Relaxed structures: ZnSiAs2

In ZnSiAs2, a fraction x of the As atoms was replaced by Sb. Every composition used one cell of 8 atoms with 4 of these sites, and the atoms and the lattice relaxed.

ZnSiAs2 (I-42d), relaxed in LDA (VASP):
{"group": "I-42d", "cell": {"a": 5.547, "c": 10.868}, "sites": [["As", "8d", 0.2414, 0.75, 0.625], ["Si", "4b", 0, 0, 0.5], ["Zn", "4a", 0, 0, 0]]}

Zn2Si2SbAs3 (C2), relaxed in LDA (VASP):
{"group": "C2", "cell": {"a": 12.408, "b": 5.65, "c": 5.672, "beta": 116.56}, "sites": [["As", "2a", 0, 0.3788, 0], ["As", "4c", 0.2498, 0.8729, 0.2401], ["Sb", "2b", 0, 0.8725, 0.5], ["Si", "4c", 0.129, 0.6126, 0.8909], ["Zn", "4c", 0.1309, 0.1389, 0.3676]]}

ZnSiSbAs (I212121), relaxed in LDA (VASP):
{"group": "I2_12_12_1", "cell": {"a": 5.746, "b": 5.789, "c": 11.38}, "sites": [["As", "4b", 0.25, 0.4889, 0], ["Sb", "4a", 0.2481, 0, 0.75], ["Si", "4c", 0, 0.25, 0.1166], ["Zn", "4c", 0, 0.25, 0.6133]]}

Zn2Si2Sb3As (C2), relaxed in r2SCAN (our DFT code):
{"group": "C2", "cell": {"a": 13.051, "b": 5.965, "c": 5.939, "beta": 116.49}, "sites": [["As", "2b", 0, 0.6151, 0.5], ["Sb", "2a", 0, 0.1347, 0], ["Sb", "4c", 0.2497, 0.1265, 0.7463], ["Si", "4c", 0.1206, 0.3881, 0.3835], ["Zn", "4c", 0.1195, 0.8605, 0.8558]]}

Zn2Si2Sb3As (C2), relaxed in PBEsol (our DFT code):
{"group": "C2", "cell": {"a": 12.996, "b": 5.935, "c": 5.91, "beta": 116.44}, "sites": [["As", "2b", 0, 0.6168, 0.5], ["Sb", "2a", 0, 0.1331, 0], ["Sb", "4c", 0.2496, 0.1267, 0.7481], ["Si", "4c", 0.1208, 0.3881, 0.3834], ["Zn", "4c", 0.1191, 0.8603, 0.8554]]}

Zn2Si2Sb3As (C2), relaxed in LDA (VASP):
{"group": "C2", "cell": {"a": 12.935, "b": 5.892, "c": 5.871, "beta": 116.41}, "sites": [["As", "2b", 0, 0.6193, 0.5], ["Sb", "2a", 0, 0.1308, 0], ["Sb", "4c", 0.2496, 0.1262, 0.7505], ["Si", "4c", 0.1207, 0.3884, 0.3838], ["Zn", "4c", 0.1192, 0.8604, 0.8558]]}

ZnSiSb2 (I-42d), relaxed in LDA (VASP):
{"group": "I-42d", "cell": {"a": 5.99, "c": 11.843}, "sites": [["Sb", "8d", 0.2495, 0.75, 0.625], ["Si", "4b", 0, 0, 0.5], ["Zn", "4a", 0, 0, 0]]}
